Relaxed structures: Sr2ZnMoO6

In Sr2ZnMoO6 at 7.5 GPa, every Zn atom was replaced by Mg or Hg. Each began in the structure of Sr2ZnMoO6, and the atoms and the lattice relaxed at 7.5 GPa within its symmetry.

Sr2MgMoO6 (Fm-3m), at 7.5 GPa, relaxed in PBE (VASP):
{"group": "Fm-3m", "cell": {"a": 7.837}, "sites": [["Mg", "4b", 0, 0, 0.5], ["Mo", "4a", 0, 0, 0], ["O", "24e", 0, 0, 0.2435], ["Sr", "8c", 0.25, 0.25, 0.25]]}

Sr2HgMoO6 (Fm-3m), at 7.5 GPa, relaxed in PBE (VASP):
{"group": "Fm-3m", "cell": {"a": 8.258}, "sites": [["Hg", "4b", 0, 0, 0.5], ["Mo", "4a", 0, 0, 0], ["O", "24e", 0, 0, 0.2295], ["Sr", "8c", 0.25, 0.25, 0.25]]}
